Relaxed structures: RbTlS

In RbTlS, every S atom was replaced by Se or Te. Each began in the structure of RbTlS, and the atoms and the lattice relaxed within its symmetry.

RbTlS (R3m), relaxed in r2SCAN (VASP):
{"group": "R3m", "cell": {"a": 4.346, "c": 18.924}, "sites": [["Rb", "3a", 0, 0, 0.001], ["S", "3a", 0, 0, 0.2282], ["Tl", "3a", 0, 0, 0.4871]]}

RbTlS (R3m), relaxed in PBEsol (Quantum ESPRESSO):
{"group": "R3m", "cell": {"a": 4.28, "c": 18.681}, "sites": [["Rb", "3a", 0, 0, 0.001], ["S", "3a", 0, 0, 0.2285], ["Tl", "3a", 0, 0, 0.4869]]}

RbTlS (R3m), relaxed in vdW-DF-C09 (SIESTA):
{"group": "R3m", "cell": {"a": 4.333, "c": 18.448}, "sites": [["Rb", "3a", 0, 0, 0.9981], ["S", "3a", 0, 0, 0.7708], ["Tl", "3a", 0, 0, 0.5147]]}

RbTlSe (R3m), relaxed in PBEsol (Quantum ESPRESSO):
{"group": "R3m", "cell": {"a": 4.513, "c": 18.377}, "sites": [["Rb", "3a", 0, 0, 0.9955], ["Se", "3a", 0, 0, 0.7727], ["Tl", "3a", 0, 0, 0.5154]]}

RbTlSe (R3m), relaxed in vdW-DF-C09 (SIESTA):
{"group": "R3m", "cell": {"a": 4.588, "c": 18.011}, "sites": [["Rb", "3a", 0, 0, 0.0052], ["Se", "3a", 0, 0, 0.2283], ["Tl", "3a", 0, 0, 0.4829]]}

RbTlTe (R3m), relaxed in PBEsol (Quantum ESPRESSO):
{"group": "R3m", "cell": {"a": 4.863, "c": 18.281}, "sites": [["Rb", "3a", 0, 0, 0.0101], ["Te", "3a", 0, 0, 0.2257], ["Tl", "3a", 0, 0, 0.4805]]}

RbTlTe (R3m), relaxed in vdW-DF-C09 (SIESTA):
{"group": "R3m", "cell": {"a": 4.911, "c": 18.059}, "sites": [["Rb", "3a", 0, 0, 0.0104], ["Te", "3a", 0, 0, 0.2271], ["Tl", "3a", 0, 0, 0.4789]]}

RbTlSe (R3m), held on the lattice of RbTlS, relaxed in r2SCAN (VASP):
{"group": "R3m", "cell": {"a": 4.346, "c": 18.925}, "sites": [["Rb", "3a", 0, 0, 0.0063], ["Se", "3a", 0, 0, 0.2276], ["Tl", "3a", 0, 0, 0.4825]]}

RbTlSe (R3m), held on the lattice of RbTlS, relaxed in PBEsol (Quantum ESPRESSO):
{"group": "R3m", "cell": {"a": 4.28, "c": 18.68}, "sites": [["Rb", "3a", 0, 0, 0.0064], ["Se", "3a", 0, 0, 0.2279], ["Tl", "3a", 0, 0, 0.4821]]}

RbTlSe (R3m), held on the lattice of RbTlS, relaxed in vdW-DF-C09 (SIESTA):
{"group": "R3m", "cell": {"a": 4.333, "c": 18.449}, "sites": [["Rb", "3a", 0, 0, 0.9931], ["Se", "3a", 0, 0, 0.7711], ["Tl", "3a", 0, 0, 0.5194]]}
